Relaxed structures: HgZnS2

A uniaxial stress strained HgZnS2 along [11-20]. Positive strain is tensile. Indices refer to the conventional cell of the ordered crystal (P3m1). The atoms and the rest of the lattice relaxed, so that the only stress is the imposed one.

HgZnS2 (P3m1), -2% uniaxial strain along [11-20], relaxed in PBE (VASP):
{"group": "Cm", "cell": {"a": 7.028, "b": 3.942, "c": 20.162, "beta": 90.01}, "sites": [["Hg", "2a", 0.1645, 0.5, 0.9966], ["Hg", "2a", 0.3345, 0, 0.816], ["Hg", "2a", 0.3348, 0, 0.1769], ["S", "2a", 0.1625, 0.5, 0.8705], ["S", "2a", 0.1627, 0.5, 0.2308], ["S", "2a", 0.1628, 0.5, 0.5363], ["S", "2a", 0.3367, 0, 0.0508], ["S", "2a", 0.3368, 0, 0.3831], ["S", "2a", 0.3371, 0, 0.6891], ["Zn", "2a", 0.1677, 0.5, 0.3471], ["Zn", "2a", 0.168, 0.5, 0.6531], ["Zn", "2a", 0.3318, 0, 0.4998]]}

HgZnS2 (P3m1), -1% uniaxial strain along [11-20], relaxed in PBE (VASP):
{"group": "Cm", "cell": {"a": 6.999, "b": 3.982, "c": 20.122, "beta": 90.01}, "sites": [["Hg", "2a", 0.1656, 0.5, 0.9969], ["Hg", "2a", 0.3339, 0, 0.8163], ["Hg", "2a", 0.334, 0, 0.1771], ["S", "2a", 0.1645, 0.5, 0.8703], ["S", "2a", 0.1646, 0.5, 0.2305], ["S", "2a", 0.1647, 0.5, 0.5361], ["S", "2a", 0.3351, 0, 0.0506], ["S", "2a", 0.3351, 0, 0.3828], ["S", "2a", 0.3353, 0, 0.6891], ["Zn", "2a", 0.1672, 0.5, 0.3472], ["Zn", "2a", 0.1674, 0.5, 0.6532], ["Zn", "2a", 0.3326, 0, 0.4999]]}

HgZnS2 (P3m1), +1% uniaxial strain along [11-20], relaxed in PBE (VASP):
{"group": "Cm", "cell": {"a": 6.939, "b": 4.062, "c": 20.043, "beta": 90.01}, "sites": [["Hg", "2a", 0.1671, 0.5, 0.8169], ["Hg", "2a", 0.1673, 0.5, 0.1775], ["Hg", "2a", 0.3324, 0, 0.9974], ["S", "2a", 0.1684, 0.5, 0.0503], ["S", "2a", 0.1684, 0.5, 0.3824], ["S", "2a", 0.1686, 0.5, 0.6889], ["S", "2a", 0.3312, 0, 0.8701], ["S", "2a", 0.3313, 0, 0.23], ["S", "2a", 0.3314, 0, 0.5358], ["Zn", "2a", 0.1658, 0.5, 0.5], ["Zn", "2a", 0.334, 0, 0.3472], ["Zn", "2a", 0.3341, 0, 0.6535]]}

HgZnS2 (P3m1), +2% uniaxial strain along [11-20], relaxed in PBE (VASP):
{"group": "Cm", "cell": {"a": 6.909, "b": 4.103, "c": 20.003, "beta": 90.01}, "sites": [["Hg", "2a", 0.1674, 0.5, 0.8172], ["Hg", "2a", 0.1678, 0.5, 0.1777], ["Hg", "2a", 0.3316, 0, 0.9977], ["S", "2a", 0.1703, 0.5, 0.3822], ["S", "2a", 0.1703, 0.5, 0.0501], ["S", "2a", 0.1706, 0.5, 0.6888], ["S", "2a", 0.3289, 0, 0.87], ["S", "2a", 0.3291, 0, 0.2297], ["S", "2a", 0.3293, 0, 0.5357], ["Zn", "2a", 0.1648, 0.5, 0.5001], ["Zn", "2a", 0.3347, 0, 0.3472], ["Zn", "2a", 0.3351, 0, 0.6536]]}

HgZnS2 (P3m1), +2% uniaxial strain along [11-20], other dimensions held, relaxed in PBE (VASP):
{"group": "Cm", "cell": {"a": 6.967, "b": 4.103, "c": 20.091, "beta": 90.0}, "sites": [["Hg", "2a", 0.1671, 0.5, 0.8174], ["Hg", "2a", 0.1675, 0.5, 0.1777], ["Hg", "2a", 0.3321, 0, 0.9978], ["S", "2a", 0.1691, 0.5, 0.3822], ["S", "2a", 0.1691, 0.5, 0.05], ["S", "2a", 0.1694, 0.5, 0.689], ["S", "2a", 0.3302, 0, 0.87], ["S", "2a", 0.3305, 0, 0.2296], ["S", "2a", 0.3306, 0, 0.5357], ["Zn", "2a", 0.1653, 0.5, 0.5], ["Zn", "2a", 0.3344, 0, 0.347], ["Zn", "2a", 0.3347, 0, 0.6536]]}
